BaSb2AlGaO7 (R3)

This crystal was derived from BaSb2Al2O7 (R32) by replacing 50% of the Al by Ga in an ordered pattern.

How was it computed?
The geometry is from HSE06 (VASP, 520 eV cutoff) under symmetry constraints. Values from r2SCAN (VASP) and the machine-learned potential SevenNet-0 follow a separate relaxation.

Computing times, on virtual CPUs of a shared AMD EPYC server
Method | k-points | One run
HSE06 (VASP) | 3×3×3 | 7.1 min on 16 CPUs
r2SCAN (VASP) | 5×5×5 | 5.7 min on 2 CPUs
MS2 (VASP) | 5×5×5 | 12 min on 1 CPU
TASK (VASP) | 5×5×5 | 6.9 min on 1 CPU
PBE0 (VASP) | 3×3×3 | 3.6 min on 12 CPUs
HSE06+BSE (VASP) | 5×5×5 | 29 min on 16 CPUs
SevenNet-0 | n/a | under 1 s on 1 CPU
One run is the wall time to compute the 12-atom cell from scratch, at fixed geometry with those k-points, plus any analysis of its bands, orbitals and charges, which differs between methods. Semilocal runs correct the energies, forces and stresses of HSE06 (VASP) for a coarse k-mesh, and a single run's time leaves them out. The time of a method with +BSE in its name includes its semilocal bands and screening, but not the run whose gap it borrows.

Spin-orbit coupling is left out of the properties listed below, though the crystal holds Sb. The HSE06 k-mesh is coarse, which can put its gap about 0.05 eV off.

Where are the atoms?
data_BaSb2AlGaO7
_symmetry_space_group_name_H-M 'R3'
_symmetry_Int_Tables_number 146
_cell_length_a 5.494
_cell_length_b 5.494
_cell_length_c 24.497
_cell_angle_alpha 90
_cell_angle_beta 90
_cell_angle_gamma 120
loop_
_atom_site_label
_atom_site_fract_x
_atom_site_fract_y
_atom_site_fract_z
O1 0 0 0.498
O2 0.2692 0.3253 0.2648
O3 0.0005 0.5878 0.069
Ga1 0 0 0.571
Al1 0 0 0.428
Sb1 0 0 0.7782
Sb2 0 0 0.222
Ba1 0 0 0.0016

What does the calculation predict?
Property | HSE06 | r2SCAN | SevenNet-0
Band gap (eV) | 4.46 | 3.71 | n/a
Formation energy (eV/atom) | −2.201 | −2.335 | −2.150
Volume per atom (Å³) | 17.78 | 17.66 | 18.24
Bulk modulus (GPa) | n/a | n/a | 53
Harmonic-mean electron mass (m_e) | n/a | 0.902 | n/a
Harmonic-mean hole mass (m_e) | n/a | 1.54 | n/a

In HSE06 the gap is indirect; the valence edge is mainly O p, Sb p and Sb s; the conduction edge is mainly Sb p and O p. Excitons were added by the Bethe-Salpeter equation (HSE06+BSE, in VASP), on PBEsol bands moved rigidly to the gap of HSE06. In tests, such excitons' binding energies lay up to 35% above those of published calculations. The ions are held still. In a polar crystal their screening weakens the real binding, at times severalfold if it is well under 1 eV. The equation's k-mesh and limited bands can put its refractive index 5% off, or 10% near the absorption edge. HSE06's gap is often 1 to 3 eV too narrow in a wide-gap crystal, and about 1 eV in a thin film, which puts the excitons too low by as much, and an index up to 15% too high. In HSE06+BSE, the lowest direct exciton's binding energy is 0.82 eV, the lowest bright exciton's energy is 3.79 eV and the mean refractive index at 589 nm is 2.03. The binding energy counts from the smallest direct gap, and that exciton is bright.

What is known of its stability?
At 0 K, SevenNet-0 finds no imaginary vibration in a supercell of 48 atoms.